Relaxed structures: LaRu2AlO6

Films of LaRu2AlO6 were cut with (010) or (110) faces. Each has the bulk's composition, and bare surfaces. Indices refer to the conventional cell of the ordered crystal (Pmn21). The in-plane lattice was held at the bulk's, and all atoms relaxed.

The (010) surface of LaRu2AlO6 (Pmn21), 11.1 Å film, relaxed in r2SCAN:
40
Lattice="5.1854 0 0 0 7.6437 0 0 0 23.3143" pbc="T T F"
O 4.436 1.414 6.849
O 4.436 6.23 6.849
La 0.06 3.822 6.922
O 2.887 3.822 6.975
O 1.877 0 7.492
Al 0.047 0 7.58
Ru 2.626 1.906 7.633
Ru 2.626 5.738 7.633
O 0.971 2.532 8.601
O 0.971 5.111 8.601
O 0.019 0 9.436
O 3.41 2.344 9.374
O 3.41 5.3 9.374
La 2.719 0 10.138
Ru 0.041 2.053 10.241
Ru 0.041 5.591 10.241
Al 2.763 3.822 10.415
O 4.546 3.822 10.985
O 1.797 2.49 11.337
O 1.797 5.154 11.337
O 4.39 1.332 11.978
O 4.39 6.311 11.978
O 1.953 0 12.329
Al 0.171 0 12.899
Ru 2.634 1.769 13.074
Ru 2.634 5.875 13.074
La 0.126 3.822 13.176
O 0.817 1.478 13.941
O 2.612 3.822 13.878
O 0.817 6.166 13.941
O 3.564 1.289 14.714
O 3.564 6.354 14.714
Ru 0.034 1.916 15.681
Al 2.64 3.822 15.734
Ru 0.034 5.728 15.681
O 4.47 3.822 15.823
O 0.295 0 16.34
La 2.653 0 16.392
O 1.843 2.408 16.466
O 1.843 5.235 16.466

The (010) surface of LaRu2AlO6 (Pmn21), 11.1 Å film, relaxed in PBEsol:
40
Lattice="5.1461 0 0 0 7.5388 0 0 0 23.3143" pbc="T T F"
O 4.403 1.416 6.823
O 4.403 6.123 6.823
La 0.099 3.769 6.918
O 2.872 3.769 6.977
O 1.879 0 7.452
Al 0.048 0 7.572
Ru 2.616 1.877 7.632
Ru 2.616 5.661 7.632
O 0.972 2.489 8.615
O 0.972 5.05 8.615
O 0.038 0 9.437
O 3.384 2.284 9.385
O 3.384 5.255 9.385
La 2.669 0 10.14
Ru 0.033 2.009 10.245
Ru 0.033 5.53 10.245
Al 2.713 3.769 10.403
O 4.51 3.769 10.97
O 1.762 2.438 11.337
O 1.762 5.1 11.337
O 4.335 1.331 11.977
O 4.335 6.208 11.977
O 1.937 0 12.344
Al 0.14 0 12.911
Ru 2.606 1.76 13.069
Ru 2.606 5.778 13.069
La 0.096 3.769 13.175
O 0.811 1.486 13.929
O 2.611 3.769 13.877
O 0.811 6.053 13.929
O 3.545 1.281 14.699
O 3.545 6.258 14.699
Ru 0.043 1.892 15.682
Al 2.621 3.769 15.743
Ru 0.043 5.647 15.682
O 4.452 3.769 15.863
O 0.299 0 16.337
La 2.672 0 16.397
O 1.83 2.353 16.491
O 1.83 5.185 16.491

The (110) surface of LaRu2AlO6 (Pmn21), 8.9 Å film, relaxed in PBEsol:
40
Lattice="9.3635 0 0 0 5.1461 0 0 0 21.3174" pbc="T T F"
O 4.657 2.527 5.888
O 7.483 1.102 6.397
O 7.333 3.627 6.742
Al 6.209 2.277 6.758
La 0.095 2.599 6.895
Ru 3.559 2.78 7.344
O 2.069 4.049 7.269
Ru 7.717 5.1 7.949
O 4.387 4.383 8.098
O 2.105 1.609 8.204
O 5.266 1.837 8.217
Al 2.726 5.092 8.646
O 8.684 1.47 8.769
O 9.096 4.046 8.78
Ru 5.851 0.162 9.259
Ru 0.777 2.541 9.662
O 3.853 0.513 10.068
O 2.095 3.992 10.076
La 4.365 2.8 10.388
O 6.568 1.529 10.51
O 6.35 4.102 10.807
La 8.552 0.227 10.93
O 1.459 1.418 11.242
O 9.064 3.086 11.25
Ru 2.777 5.114 11.655
Ru 7.066 2.735 12.058
O 3.821 1.473 12.538
O 4.233 4.043 12.548
Al 0.828 2.519 12.671
O 1.449 4.182 13.114
O 7.651 4.41 13.1
O 8.53 1.81 13.22
Ru 5.2 2.527 13.368
Ru 9.358 0.207 13.973
O 1.485 1.476 14.049
La 3.459 0.026 14.422
O 5.584 1.054 14.576
Al 6.708 4.85 14.559
O 5.434 3.675 14.92
O 8.26 5.1 15.429

The (110) surface of LaRu2AlO6 (Pmn21), 8.9 Å film, relaxed in r2SCAN (second run):
40
Lattice="9.4411 0 0 0 5.1852 0 0 0 21.3174" pbc="T T F"
O 4.713 2.522 5.902
O 7.498 1.116 6.419
Al 6.253 2.3 6.802
O 7.355 3.657 6.761
La 0.064 2.64 6.862
O 2.093 4.108 7.246
Ru 3.606 2.843 7.323
Ru 7.695 5.151 7.99
O 4.377 4.422 8.115
O 2.186 1.65 8.19
O 5.334 1.892 8.271
Al 2.743 5.158 8.635
O 8.739 1.493 8.724
O 9.153 4.103 8.703
Ru 5.917 0.174 9.31
Ru 0.776 2.588 9.632
O 3.904 0.502 10.085
O 2.041 4.128 10.051
La 4.205 2.798 10.422
O 6.306 3.788 10.527
O 6.719 1.196 10.791
La 8.819 0.206 10.895
O 9.12 3.095 11.233
O 1.542 1.535 11.266
Ru 2.807 5.181 11.685
Ru 7.107 2.767 12.007
O 3.871 1.51 12.614
O 4.285 4.086 12.593
Al 0.84 2.566 12.682
O 7.69 4.485 13.046
O 1.398 4.243 13.127
O 8.648 1.83 13.202
Ru 5.329 2.559 13.328
Ru 9.419 0.251 13.994
O 1.49 1.516 14.072
La 3.519 0.047 14.455
Al 6.771 4.893 14.516
O 5.669 1.064 14.556
O 5.526 3.709 14.899
O 8.311 5.115 15.416
